Relaxed structures: Rb2CoF6

A uniaxial stress strained Rb2CoF6 along [001]. Positive strain is tensile. The atoms and the rest of the lattice relaxed, so that the only stress is the imposed one.

Rb2CoF6 (Fm-3m), spin-polarized, relaxed in r2SCAN:
{"group": "Fm-3m", "cell": {"a": 8.485}, "sites": [["Co", "4a", 0, 0, 0], ["F", "24e", 0, 0, 0.2182], ["Rb", "8c", 0.25, 0.25, 0.25]]}

Rb2CoF6 (Fm-3m), spin-polarized, relaxed in PBEsol (doubtful):
{"group": "Fm-3m", "cell": {"a": 8.42}, "sites": [["Co", "4a", 0, 0, 0], ["F", "24e", 0, 0, 0.2125], ["Rb", "8c", 0.25, 0.25, 0.25]]}

Rb2CoF6 (Fm-3m), spin-polarized, relaxed in r2SCAN+rVV10:
{"group": "Fm-3m", "cell": {"a": 8.365}, "sites": [["Co", "4a", 0, 0, 0], ["F", "24e", 0, 0, 0.2212], ["Rb", "8c", 0.25, 0.25, 0.25]]}

Rb2CoF6 (Fm-3m), -1.2% uniaxial strain along [001], spin-polarized, relaxed in r2SCAN:
{"group": "I4/mmm", "cell": {"a": 6.024, "c": 8.382}, "sites": [["Co", "2a", 0, 0, 0], ["F", "4e", 0, 0, 0.2205], ["F", "8h", 0.2174, 0.2174, 0], ["Rb", "4d", 0, 0.5, 0.25]]}

Rb2CoF6 (Fm-3m), -1.2% uniaxial strain along [001], spin-polarized, relaxed in PBEsol (doubtful):
{"group": "I4/mmm", "cell": {"a": 5.978, "c": 8.319}, "sites": [["Co", "2a", 0, 0, 0], ["F", "4e", 0, 0, 0.2148], ["F", "8h", 0.2118, 0.2118, 0], ["Rb", "4d", 0, 0.5, 0.25]]}

Rb2CoF6 (Fm-3m), -1.2% uniaxial strain along [001], spin-polarized, relaxed in r2SCAN+rVV10:
{"group": "I4/mmm", "cell": {"a": 5.94, "c": 8.265}, "sites": [["Co", "2a", 0, 0, 0], ["F", "4e", 0, 0, 0.2235], ["F", "8h", 0.2203, 0.2203, 0], ["Rb", "4d", 0, 0.5, 0.25]]}

Rb2CoF6 (Fm-3m), -2.4% uniaxial strain along [001], spin-polarized, relaxed in r2SCAN:
{"group": "I4/mmm", "cell": {"a": 6.049, "c": 8.281}, "sites": [["Co", "2a", 0, 0, 0], ["F", "4e", 0, 0, 0.2229], ["F", "8h", 0.2167, 0.2167, 0], ["Rb", "4d", 0, 0.5, 0.25]]}

Rb2CoF6 (Fm-3m), -2.4% uniaxial strain along [001], spin-polarized, relaxed in PBEsol (doubtful):
{"group": "I4/mmm", "cell": {"a": 6.003, "c": 8.218}, "sites": [["Co", "2a", 0, 0, 0], ["F", "4e", 0, 0, 0.2172], ["F", "8h", 0.2111, 0.2111, 0], ["Rb", "4d", 0, 0.5, 0.25]]}

Rb2CoF6 (Fm-3m), -2.4% uniaxial strain along [001], spin-polarized, relaxed in r2SCAN+rVV10:
{"group": "I4/mmm", "cell": {"a": 5.967, "c": 8.165}, "sites": [["Co", "2a", 0, 0, 0], ["F", "4e", 0, 0, 0.2259], ["F", "8h", 0.2195, 0.2195, 0], ["Rb", "4d", 0, 0.5, 0.25]]}

Rb2CoF6 (Fm-3m), -3.6% uniaxial strain along [001], spin-polarized, relaxed in r2SCAN:
{"group": "I4/mmm", "cell": {"a": 6.076, "c": 8.179}, "sites": [["Co", "2a", 0, 0, 0], ["F", "4e", 0, 0, 0.2254], ["F", "8h", 0.2158, 0.2158, 0], ["Rb", "4d", 0, 0.5, 0.25]]}

Rb2CoF6 (Fm-3m), -3.6% uniaxial strain along [001], spin-polarized, relaxed in PBEsol (doubtful):
{"group": "I4/mmm", "cell": {"a": 6.028, "c": 8.117}, "sites": [["Co", "2a", 0, 0, 0], ["F", "4e", 0, 0, 0.2196], ["F", "8h", 0.2103, 0.2103, 0], ["Rb", "4d", 0, 0.5, 0.25]]}

Rb2CoF6 (Fm-3m), -3.6% uniaxial strain along [001], spin-polarized, relaxed in r2SCAN+rVV10:
{"group": "I4/mmm", "cell": {"a": 5.994, "c": 8.064}, "sites": [["Co", "2a", 0, 0, 0], ["F", "4e", 0, 0, 0.2285], ["F", "8h", 0.2187, 0.2187, 0], ["Rb", "4d", 0, 0.5, 0.25]]}

Rb2CoF6 (Fm-3m), -3.6% uniaxial strain along [001], other dimensions held, spin-polarized, relaxed in r2SCAN:
{"group": "I4/mmm", "cell": {"a": 5.999, "c": 8.179}, "sites": [["Co", "2a", 0, 0, 0], ["F", "4e", 0, 0, 0.2255], ["F", "8h", 0.2184, 0.2184, 0], ["Rb", "4d", 0, 0.5, 0.25]]}

Rb2CoF6 (Fm-3m), -3.6% uniaxial strain along [001], other dimensions held, spin-polarized, relaxed in PBEsol (doubtful):
{"group": "I4/mmm", "cell": {"a": 5.954, "c": 8.117}, "sites": [["Co", "2a", 0, 0, 0], ["F", "4e", 0, 0, 0.2197], ["F", "8h", 0.2127, 0.2127, 0], ["Rb", "4d", 0, 0.5, 0.25]]}

Rb2CoF6 (Fm-3m), -3.6% uniaxial strain along [001], other dimensions held, spin-polarized, relaxed in r2SCAN+rVV10:
{"group": "I4/mmm", "cell": {"a": 5.915, "c": 8.064}, "sites": [["Co", "2a", 0, 0, 0], ["F", "4e", 0, 0, 0.2285], ["F", "8h", 0.2213, 0.2213, 0], ["Rb", "4d", 0, 0.5, 0.25]]}
